Relaxed structures: Hf2CoNiSi2

A uniaxial stress strained Hf2CoNiSi2 along [0001]. Positive strain is tensile. Indices refer to the conventional cell of the ordered crystal (R3m). On the cubic axes of the simpler crystal in which Co and Ni aren't told apart, [0001] is of the type <111>. The atoms and the rest of the lattice relaxed, so that the only stress is the imposed one.

Hf2CoNiSi2 (R3m), -0.5% uniaxial strain along [0001], spin-polarized, relaxed in PBEsol (Quantum ESPRESSO):
{"group": "R3m", "cell": {"a": 4.06, "c": 19.705}, "sites": [["Co", "3a", 0, 0, 0.5007], ["Hf", "3a", 0, 0, 0.3753], ["Hf", "3a", 0, 0, 0.8737], ["Ni", "3a", 0, 0, 0.0004], ["Si", "3a", 0, 0, 0.1254], ["Si", "3a", 0, 0, 0.6244]]}

Hf2CoNiSi2 (R3m), +0.5% uniaxial strain along [0001], spin-polarized, relaxed in PBEsol (Quantum ESPRESSO):
{"group": "R3m", "cell": {"a": 4.045, "c": 19.903}, "sites": [["Co", "3a", 0, 0, 0.4997], ["Hf", "3a", 0, 0, 0.1256], ["Hf", "3a", 0, 0, 0.6244], ["Ni", "3a", 0, 0, 0.9999], ["Si", "3a", 0, 0, 0.3757], ["Si", "3a", 0, 0, 0.8747]]}

Hf2CoNiSi2 (R3m), +1% uniaxial strain along [0001], spin-polarized, relaxed in PBEsol (Quantum ESPRESSO):
{"group": "R3m", "cell": {"a": 4.038, "c": 20.002}, "sites": [["Co", "3a", 0, 0, 0.5001], ["Hf", "3a", 0, 0, 0.3757], ["Hf", "3a", 0, 0, 0.8746], ["Ni", "3a", 0, 0, 0], ["Si", "3a", 0, 0, 0.1253], ["Si", "3a", 0, 0, 0.6243]]}

Hf2CoNiSi2 (R3m), +1% uniaxial strain along [0001], other dimensions held, spin-polarized, relaxed in PBEsol (Quantum ESPRESSO):
{"group": "R3m", "cell": {"a": 4.053, "c": 20.002}, "sites": [["Co", "3a", 0, 0, 0.5002], ["Hf", "3a", 0, 0, 0.3757], ["Hf", "3a", 0, 0, 0.8745], ["Ni", "3a", 0, 0, 0.0001], ["Si", "3a", 0, 0, 0.1253], ["Si", "3a", 0, 0, 0.6243]]}
